Crystal record: CuAg3Zn2Zr2Se8 (C2)

CuAg3Zn2Zr2Se8 was derived from Cu2ZnSnSe4 (I-42m) by replacing Sn by Zr, then replacing 75% of the Cu by Ag in an ordered pattern.

How was it computed?
We optimised the atoms and lattice with plane-wave PBEsol in VASP, keeping the symmetry. We then ran the hybrid HSE06 (VASP) on the result.

Computing times, on virtual CPUs of a shared Intel Xeon server
Method | k-points | One run
PBEsol (VASP) | 4×4×3 | 5.6 min on 2 CPUs
MN15 (VASP) | 2×2×2 | 5.5 min on 16 CPUs
HSE06 (VASP) | 2×2×2 | 4.5 min on 16 CPUs
One run is the wall time to compute the 16-atom cell from scratch, at fixed geometry with those k-points, plus any analysis of its bands, orbitals and charges, which differs between methods.

Optical values are for the mean permittivity over polarisations, from direct transitions, broadened by 0.1 eV or more, and lack excitons, local fields and phonons. They have a k-mesh of their own (6×6×4), which can leave them a few per cent off. For HSE06 they come from the transitions of PBEsol, all moved by the difference between the direct gaps, which can jump by a few tenths of an eV where that gap changes its k-point or its bands. The onset of absorption is not the band gap. In tests on known crystals, it was typically 23% too low in PBEsol and 8% too low in r2SCAN, but 9% too high with the hybrid HSE06.

Where are the atoms?
The crystal is monoclinic (C2). Its primitive cell in POSCAR format:
CuAg3Zn2Zr2Se8
1.0
2.9937 -2.8726 -5.6702
2.9937 -2.8726 5.6702
-5.9472 -5.7058 0
Ag Cu Zn Se Zr
3 1 2 8 2
Direct
0.4776 0.0224 0.25
0.0453 0.4547 0.75
0.4597 0.0403 0.75
0.0091 0.4909 0.25
0.961 0.964 0.0083
0.536 0.539 0.4917
0.1107 0.3312 0.025
0.6353 0.9032 0.5063
0.6522 0.408 0.7368
0.0985 0.8467 0.2506
0.5968 0.8647 0.9937
0.1688 0.3893 0.475
0.6533 0.4015 0.2494
0.092 0.8478 0.7632
0.4882 0.4845 0.9923
0.0155 0.0118 0.5077

What does the calculation predict?
Method | Band gap (eV) | Formation energy (eV/atom) | Volume per atom (Å³) | Onset of strong absorption (10 per μm), in eV
PBEsol | 0.78 | −0.563 | 24.22 | 1.86
HSE06 | 1.75 | n/a | n/a | 2.74

In PBEsol the gap is nearly direct in this ordered cell; the valence edge is mainly Se p and Cu d; the conduction edge is mainly Zr d. MN15 typically makes a semiconductor's gap 1.1 eV too wide. The hybrid MN15 in the program VASP disagrees on the band gap, giving 3.28 eV. The machine-learned potential PET-OMat-S disagrees on the volume per atom, giving 26.04 Å³.

What is known of its stability?
At 0 K, the machine-learned potential PET-OMat-S finds no imaginary vibration at the zone centre.